Relaxed structures: Ru2Ir

Films of Ru2Ir with (100) faces were cut to different thicknesses. Each has the bulk's composition, and bare surfaces. Indices refer to the conventional cell of the ordered crystal (Immm). On the cubic axes of the simpler crystal in which Ru and Ir aren't told apart, (100) is of the type {110}. The in-plane lattice was held at the bulk's, and all atoms relaxed.

The (100) surface of Ru2Ir (Immm), 5.4 Å film, relaxed in PBE:
12
Lattice="8.1241 0 0 0 3.8297 0 0 0 17.057" pbc="T T F"
Ru 1.408 1.915 6.678
Ir 4.062 1.915 6.691
Ru 6.716 1.915 6.678
Ir 0 0 7.664
Ru 2.693 0 7.762
Ru 5.431 0 7.762
Ru 1.369 1.915 9.295
Ru 6.755 1.915 9.295
Ir 4.062 1.915 9.393
Ir 0 0 10.366
Ru 2.654 0 10.379
Ru 5.47 0 10.379

The (100) surface of Ru2Ir (Immm), 5.4 Å film, relaxed in r2SCAN:
12
Lattice="8.0711 0 0 0 3.8043 0 0 0 17.057" pbc="T T F"
Ru 1.407 1.902 6.696
Ir 4.036 1.902 6.707
Ru 6.664 1.902 6.696
Ir 0 0 7.659
Ru 2.675 0 7.762
Ru 5.396 0 7.762
Ru 1.36 1.902 9.295
Ru 6.711 1.902 9.295
Ir 4.036 1.902 9.398
Ir 0 0 10.35
Ru 2.628 0 10.361
Ru 5.443 0 10.361

The (100) surface of Ru2Ir (Immm), 6.8 Å film, relaxed in PBE:
15
Lattice="8.1241 0 0 0 3.8297 0 0 0 18.4093" pbc="T T F"
Ru 1.373 1.915 6.638
Ir 4.062 1.915 6.634
Ru 6.751 1.915 6.638
Ir 0 0 7.719
Ru 2.679 0 7.816
Ru 5.445 0 7.816
Ru 1.347 1.915 9.205
Ir 4.062 1.915 9.205
Ru 6.777 1.915 9.205
Ru 2.679 0 10.594
Ru 5.445 0 10.594
Ir 0 0 10.691
Ru 1.373 1.915 11.772
Ir 4.062 1.915 11.775
Ru 6.751 1.915 11.772

The (100) surface of Ru2Ir (Immm), 6.8 Å film, relaxed in r2SCAN:
15
Lattice="8.0711 0 0 0 3.8043 0 0 0 18.4093" pbc="T T F"
Ru 1.364 1.902 6.66
Ir 4.036 1.902 6.651
Ru 6.707 1.902 6.66
Ir 0 0 7.74
Ru 2.663 0 7.816
Ru 5.408 0 7.816
Ru 1.338 1.902 9.205
Ir 4.036 1.902 9.205
Ru 6.733 1.902 9.205
Ru 2.663 0 10.593
Ru 5.408 0 10.593
Ir 0 0 10.669
Ru 1.364 1.902 11.749
Ru 6.707 1.902 11.749
Ir 4.036 1.902 11.759

The (100) surface of Ru2Ir (Immm), 8.1 Å film, relaxed in PBE:
18
Lattice="8.1241 0 0 0 3.8297 0 0 0 19.7616" pbc="T T F"
Ru 1.369 1.915 6.648
Ir 4.062 1.915 6.629
Ru 6.755 1.915 6.648
Ir 0 0 7.818
Ru 2.693 0 7.815
Ru 5.431 0 7.815
Ru 1.368 1.915 9.203
Ir 4.062 1.915 9.219
Ru 6.756 1.915 9.203
Ir 0 0 10.543
Ru 2.694 0 10.559
Ru 5.43 0 10.559
Ru 1.369 1.915 11.946
Ir 4.062 1.915 11.943
Ru 6.755 1.915 11.946
Ir 0 0 13.132
Ru 2.693 0 13.113
Ru 5.431 0 13.113

The (100) surface of Ru2Ir (Immm), 8.1 Å film, relaxed in r2SCAN:
18
Lattice="8.0711 0 0 0 3.8043 0 0 0 19.7616" pbc="T T F"
Ru 1.362 1.902 6.676
Ir 4.036 1.902 6.652
Ru 6.709 1.902 6.676
Ir 0 0 7.827
Ru 2.673 0 7.826
Ru 5.398 0 7.826
Ru 1.359 1.902 9.207
Ir 4.036 1.902 9.22
Ru 6.712 1.902 9.207
Ir 0 0 10.542
Ru 2.677 0 10.554
Ru 5.394 0 10.554
Ru 1.362 1.902 11.936
Ir 4.036 1.902 11.934
Ru 6.709 1.902 11.936
Ir 0 0 13.11
Ru 2.674 0 13.086
Ru 5.397 0 13.086

The (100) surface of Ru2Ir (Immm), 9.5 Å film, relaxed in PBE:
21
Lattice="8.1241 0 0 0 3.8297 0 0 0 21.1139" pbc="T T F"
Ru 1.376 1.915 6.635
Ir 4.062 1.915 6.619
Ru 6.748 1.915 6.635
Ir 0 0 7.802
Ru 2.694 0 7.808
Ru 5.43 0 7.808
Ru 1.362 1.915 9.204
Ru 6.762 1.915 9.204
Ir 4.062 1.915 9.251
Ir 0 0 10.557
Ru 2.684 0 10.557
Ru 5.44 0 10.557
Ru 1.362 1.915 11.91
Ir 4.062 1.915 11.862
Ru 6.762 1.915 11.91
Ir 0 0 13.312
Ru 2.694 0 13.306
Ru 5.43 0 13.306
Ru 1.376 1.915 14.479
Ir 4.062 1.915 14.495
Ru 6.748 1.915 14.479

The (100) surface of Ru2Ir (Immm), 9.5 Å film, relaxed in r2SCAN:
21
Lattice="8.0711 0 0 0 3.8043 0 0 0 21.1139" pbc="T T F"
Ir 4.036 1.902 6.646
Ru 1.369 1.902 6.666
Ru 6.702 1.902 6.666
Ir 0 0 7.818
Ru 2.676 0 7.822
Ru 5.395 0 7.822
Ru 1.354 1.902 9.215
Ru 6.717 1.902 9.215
Ir 4.036 1.902 9.261
Ir 0 0 10.557
Ru 2.665 0 10.557
Ru 5.406 0 10.557
Ru 1.354 1.902 11.899
Ir 4.036 1.902 11.853
Ru 6.717 1.902 11.899
Ir 0 0 13.296
Ru 2.676 0 13.291
Ru 5.395 0 13.291
Ru 1.369 1.902 14.447
Ru 6.702 1.902 14.447
Ir 4.036 1.902 14.468
